Relaxed structures: Sr2TiNbO6

In Sr2TiNbO6, every Ti atom was replaced by Zr or Sn. Each began in the structure of Sr2TiNbO6, and the atoms and the lattice relaxed within its symmetry.

Sr2ZrNbO6 (P4/mmm), held on the lattice of Sr2TiNbO6, relaxed in PBE:
{"group": "P4/mmm", "cell": {"a": 4.005, "c": 8.002}, "sites": [["Nb", "1a", 0, 0, 0], ["O", "2e", 0, 0.5, 0.5], ["O", "2f", 0, 0.5, 0], ["O", "2g", 0, 0, 0.2455], ["Sr", "2h", 0.5, 0.5, 0.2492], ["Zr", "1b", 0, 0, 0.5]]}
